Relaxed structures: NbMoSe4

In NbMoSe4, every Se atom was replaced by S or Te. Each began in the structure of NbMoSe4, and the atoms and the lattice relaxed within its symmetry.

NbMoSe4 (P-3m1), relaxed in r2SCAN+rVV10 (VASP):
{"group": "P-3m1", "cell": {"a": 3.387, "c": 25.98}, "sites": [["Mo", "2d", "1/3", "2/3", 0.1242], ["Nb", "2d", "1/3", "2/3", 0.626], ["Se", "2d", "1/3", "2/3", 0.3089], ["Se", "2d", "1/3", "2/3", 0.4391], ["Se", "2d", "1/3", "2/3", 0.813], ["Se", "2d", "1/3", "2/3", 0.9387]]}

NbMoSe4 (P-3m1), relaxed in LDA (SIESTA):
{"group": "P-3m1", "cell": {"a": 3.341, "c": 25.033}, "sites": [["Mo", "2d", "1/3", "2/3", 0.1249], ["Nb", "2d", "1/3", "2/3", 0.6256], ["Se", "2d", "1/3", "2/3", 0.3062], ["Se", "2d", "1/3", "2/3", 0.4425], ["Se", "2d", "1/3", "2/3", 0.8091], ["Se", "2d", "1/3", "2/3", 0.9412]]}

NbMoS4 (P-3m1), relaxed in r2SCAN+rVV10 (VASP):
{"group": "P-3m1", "cell": {"a": 3.256, "c": 24.589}, "sites": [["Mo", "2d", "1/3", "2/3", 0.1241], ["Nb", "2d", "1/3", "2/3", 0.6256], ["S", "2d", "1/3", "2/3", 0.31], ["S", "2d", "1/3", "2/3", 0.4385], ["S", "2d", "1/3", "2/3", 0.8136], ["S", "2d", "1/3", "2/3", 0.938]]}

NbMoS4 (P-3m1), relaxed in rev-vdW-DF2 (VASP):
{"group": "P-3m1", "cell": {"a": 3.245, "c": 24.407}, "sites": [["Mo", "2d", "1/3", "2/3", 0.1243], ["Nb", "2d", "1/3", "2/3", 0.6256], ["S", "2d", "1/3", "2/3", 0.309], ["S", "2d", "1/3", "2/3", 0.4396], ["S", "2d", "1/3", "2/3", 0.8125], ["S", "2d", "1/3", "2/3", 0.9389]]}

NbMoS4 (P-3m1), relaxed in LDA (SIESTA):
{"group": "P-3m1", "cell": {"a": 3.201, "c": 23.598}, "sites": [["Mo", "2d", "1/3", "2/3", 0.1244], ["Nb", "2d", "1/3", "2/3", 0.6258], ["S", "2d", "1/3", "2/3", 0.3068], ["S", "2d", "1/3", "2/3", 0.4414], ["S", "2d", "1/3", "2/3", 0.8104], ["S", "2d", "1/3", "2/3", 0.9407]]}

NbMoTe4 (P-3m1), relaxed in r2SCAN+rVV10 (VASP):
{"group": "P-3m1", "cell": {"a": 3.617, "c": 28.121}, "sites": [["Mo", "2d", "1/3", "2/3", 0.1248], ["Nb", "2d", "1/3", "2/3", 0.6261], ["Te", "2d", "1/3", "2/3", 0.3082], ["Te", "2d", "1/3", "2/3", 0.4397], ["Te", "2d", "1/3", "2/3", 0.8123], ["Te", "2d", "1/3", "2/3", 0.9382]]}

NbMoTe4 (P-3m1), relaxed in rev-vdW-DF2 (VASP):
{"group": "P-3m1", "cell": {"a": 3.6, "c": 27.718}, "sites": [["Mo", "2d", "1/3", "2/3", 0.1251], ["Nb", "2d", "1/3", "2/3", 0.6259], ["Te", "2d", "1/3", "2/3", 0.3068], ["Te", "2d", "1/3", "2/3", 0.4415], ["Te", "2d", "1/3", "2/3", 0.8103], ["Te", "2d", "1/3", "2/3", 0.9395]]}

NbMoTe4 (P-3m1), relaxed in LDA (SIESTA):
{"group": "P-3m1", "cell": {"a": 3.562, "c": 26.961}, "sites": [["Mo", "2d", "1/3", "2/3", 0.1247], ["Nb", "2d", "1/3", "2/3", 0.626], ["Te", "2d", "1/3", "2/3", 0.3052], ["Te", "2d", "1/3", "2/3", 0.4429], ["Te", "2d", "1/3", "2/3", 0.8089], ["Te", "2d", "1/3", "2/3", 0.9416]]}

NbMoS4 (P-3m1), held on the lattice of NbMoSe4, relaxed in r2SCAN+rVV10 (VASP):
{"group": "P-3m1", "cell": {"a": 3.387, "c": 25.977}, "sites": [["Mo", "2d", "1/3", "2/3", 0.1256], ["Nb", "2d", "1/3", "2/3", 0.6246], ["S", "2d", "1/3", "2/3", 0.316], ["S", "2d", "1/3", "2/3", 0.4347], ["S", "2d", "1/3", "2/3", 0.8167], ["S", "2d", "1/3", "2/3", 0.932]]}

NbMoS4 (P-3m1), held on the lattice of NbMoSe4, relaxed in rev-vdW-DF2 (VASP):
{"group": "P-3m1", "cell": {"a": 3.375, "c": 25.801}, "sites": [["Mo", "2d", "1/3", "2/3", 0.1258], ["Nb", "2d", "1/3", "2/3", 0.6245], ["S", "2d", "1/3", "2/3", 0.3151], ["S", "2d", "1/3", "2/3", 0.4356], ["S", "2d", "1/3", "2/3", 0.8156], ["S", "2d", "1/3", "2/3", 0.9326]]}

NbMoS4 (P-3m1), held on the lattice of NbMoSe4, relaxed in LDA (SIESTA):
{"group": "P-3m1", "cell": {"a": 3.341, "c": 25.035}, "sites": [["Mo", "2d", "1/3", "2/3", 0.1265], ["Nb", "2d", "1/3", "2/3", 0.6246], ["S", "2d", "1/3", "2/3", 0.3135], ["S", "2d", "1/3", "2/3", 0.4369], ["S", "2d", "1/3", "2/3", 0.8135], ["S", "2d", "1/3", "2/3", 0.9334]]}
